Relaxed structures: Hg8SeTe7

In Hg8SeTe7, one Te atom in 14 (site 2 of 4) was replaced by Sb or Bi. All runs used one cell of 32 atoms, in which the atoms and the lattice relaxed.

Hg8SeTe7 (P-42m), relaxed in r2SCAN (our DFT code):
{"group": "P-42m", "cell": {"a": 6.536, "c": 13.007}, "sites": [["Hg", "4n", 0.2414, 0.2414, 0.119], ["Hg", "4n", 0.251, 0.251, 0.6272], ["Se", "1a", 0, 0, 0], ["Te", "1b", 0.5, 0.5, 0.5], ["Te", "1c", 0, 0, 0.5], ["Te", "1d", 0.5, 0.5, 0], ["Te", "4m", 0, 0.5, 0.2457]]}

Hg8SeTe7 (P-42m), relaxed in SCAN+rVV10 (VASP):
{"group": "P-42m", "cell": {"a": 6.438, "c": 12.793}, "sites": [["Hg", "4n", 0.243, 0.243, 0.1203], ["Hg", "4n", 0.2511, 0.2511, 0.6271], ["Se", "1a", 0, 0, 0], ["Te", "1b", 0.5, 0.5, 0.5], ["Te", "1c", 0, 0, 0.5], ["Te", "1d", 0.5, 0.5, 0], ["Te", "4m", 0, 0.5, 0.2463]]}

Hg8SeTe7 (P-42m), relaxed in HSE06 (our DFT code):
{"group": "P-42m", "cell": {"a": 6.528, "c": 12.987}, "sites": [["Hg", "4n", 0.2415, 0.2415, 0.1192], ["Hg", "4n", 0.251, 0.251, 0.6271], ["Se", "1a", 0, 0, 0], ["Te", "1b", 0.5, 0.5, 0.5], ["Te", "1c", 0, 0, 0.5], ["Te", "1d", 0.5, 0.5, 0], ["Te", "4m", 0, 0.5, 0.2459]]}

Sb substituting for Te (site 2 of 4) in Hg8SeTe7 (P-42m), 1 in 14, relaxed in r2SCAN (our DFT code):
{"group": "I-4m2", "cell": {"a": 9.178, "c": 26.281}, "sites": [["Hg", "8i", 0, 0.2373, 0.5615], ["Hg", "8i", 0, 0.2452, 0.0577], ["Hg", "8i", 0, 0.2477, 0.3128], ["Hg", "8i", 0, 0.2628, 0.8126], ["Sb", "2d", 0, 0.5, 0.75], ["Se", "2a", 0, 0, 0], ["Se", "2b", 0, 0, 0.5], ["Te", "2c", 0, 0.5, 0.25], ["Te", "4e", 0, 0, 0.2482], ["Te", "4f", 0, 0.5, 0.5028], ["Te", "16j", 0.2468, 0.2505, 0.1229]]}

Sb substituting for Te (site 2 of 4) in Hg8SeTe7 (P-42m), 1 in 14, relaxed in PBEsol (our DFT code):
{"group": "I-4m2", "cell": {"a": 9.094, "c": 26.011}, "sites": [["Hg", "8i", 0, 0.238, 0.5612], ["Hg", "8i", 0, 0.2446, 0.058], ["Hg", "8i", 0, 0.248, 0.3129], ["Hg", "8i", 0, 0.261, 0.8127], ["Sb", "2d", 0, 0.5, 0.75], ["Se", "2a", 0, 0, 0], ["Se", "2b", 0, 0, 0.5], ["Te", "2c", 0, 0.5, 0.25], ["Te", "4e", 0, 0, 0.2483], ["Te", "4f", 0, 0.5, 0.5025], ["Te", "16j", 0.2472, 0.2503, 0.123]]}

Sb substituting for Te (site 2 of 4) in Hg8SeTe7 (P-42m), 1 in 14, relaxed in SCAN+rVV10 (VASP):
{"group": "I-4m2", "cell": {"a": 9.038, "c": 25.842}, "sites": [["Hg", "8i", 0, 0.2374, 0.5632], ["Hg", "8i", 0, 0.2475, 0.3127], ["Hg", "8i", 0, 0.2493, 0.0577], ["Hg", "8i", 0, 0.2618, 0.8123], ["Sb", "2d", 0, 0.5, 0.75], ["Se", "2a", 0, 0, 0], ["Se", "2b", 0, 0, 0.5], ["Te", "2c", 0, 0.5, 0.25], ["Te", "4e", 0, 0, 0.2483], ["Te", "4f", 0, 0.5, 0.5041], ["Te", "16j", 0.2455, 0.2503, 0.1234]]}

Sb substituting for Te (site 2 of 4) in Hg8SeTe7 (P-42m), 1 in 14, relaxed in HSE06 (our DFT code):
{"group": "I-4m2", "cell": {"a": 9.124, "c": 26.493}, "sites": [["Hg", "8i", 0, 0.2389, 0.5608], ["Hg", "8i", 0, 0.244, 0.0583], ["Hg", "8i", 0, 0.2487, 0.3129], ["Hg", "8i", 0, 0.2614, 0.8134], ["Sb", "2d", 0, 0.5, 0.75], ["Se", "2a", 0, 0, 0], ["Se", "2b", 0, 0, 0.5], ["Te", "2c", 0, 0.5, 0.25], ["Te", "4e", 0, 0, 0.2486], ["Te", "4f", 0, 0.5, 0.502], ["Te", "16j", 0.2477, 0.2507, 0.1231]]}

Bi substituting for Te (site 2 of 4) in Hg8SeTe7 (P-42m), 1 in 14, relaxed in r2SCAN (our DFT code):
{"group": "I-4m2", "cell": {"a": 9.18, "c": 26.447}, "sites": [["Bi", "2d", 0, 0.5, 0.75], ["Hg", "8i", 0, 0.2363, 0.5616], ["Hg", "8i", 0, 0.2465, 0.0568], ["Hg", "8i", 0, 0.2488, 0.3128], ["Hg", "8i", 0, 0.2561, 0.8151], ["Se", "2a", 0, 0, 0], ["Se", "2b", 0, 0, 0.5], ["Te", "2c", 0, 0.5, 0.25], ["Te", "4e", 0, 0, 0.2488], ["Te", "4f", 0, 0.5, 0.5039], ["Te", "16j", 0.2458, 0.2525, 0.1223]]}

Bi substituting for Te (site 2 of 4) in Hg8SeTe7 (P-42m), 1 in 14, relaxed in PBEsol (our DFT code):
{"group": "I-4m2", "cell": {"a": 9.101, "c": 26.147}, "sites": [["Bi", "2d", 0, 0.5, 0.75], ["Hg", "8i", 0, 0.2371, 0.5613], ["Hg", "8i", 0, 0.2458, 0.0571], ["Hg", "8i", 0, 0.2491, 0.3129], ["Hg", "8i", 0, 0.2545, 0.8151], ["Se", "2a", 0, 0, 0], ["Se", "2b", 0, 0, 0.5], ["Te", "2c", 0, 0.5, 0.25], ["Te", "4e", 0, 0, 0.2489], ["Te", "4f", 0, 0.5, 0.5035], ["Te", "16j", 0.2462, 0.2523, 0.1224]]}

Bi substituting for Te (site 2 of 4) in Hg8SeTe7 (P-42m), 1 in 14, relaxed in SCAN+rVV10 (VASP):
{"group": "I-4m2", "cell": {"a": 9.055, "c": 25.916}, "sites": [["Bi", "2d", 0, 0.5, 0.75], ["Hg", "8i", 0, 0.237, 0.5631], ["Hg", "8i", 0, 0.2481, 0.3125], ["Hg", "8i", 0, 0.2501, 0.0571], ["Hg", "8i", 0, 0.255, 0.8149], ["Se", "2a", 0, 0, 0], ["Se", "2b", 0, 0, 0.5], ["Te", "2c", 0, 0.5, 0.25], ["Te", "4e", 0, 0, 0.2486], ["Te", "4f", 0, 0.5, 0.5048], ["Te", "16j", 0.245, 0.2524, 0.1228]]}

Bi substituting for Te (site 2 of 4) in Hg8SeTe7 (P-42m), 1 in 14, relaxed in HSE06 (our DFT code):
{"group": "I-4m2", "cell": {"a": 9.167, "c": 26.432}, "sites": [["Bi", "2d", 0, 0.5, 0.75], ["Hg", "8i", 0, 0.2379, 0.561], ["Hg", "8i", 0, 0.2453, 0.0575], ["Hg", "8i", 0, 0.2497, 0.3131], ["Hg", "8i", 0, 0.2546, 0.8152], ["Se", "2a", 0, 0, 0], ["Se", "2b", 0, 0, 0.5], ["Te", "2c", 0, 0.5, 0.25], ["Te", "4e", 0, 0, 0.2492], ["Te", "4f", 0, 0.5, 0.5029], ["Te", "16j", 0.2468, 0.2522, 0.1223]]}
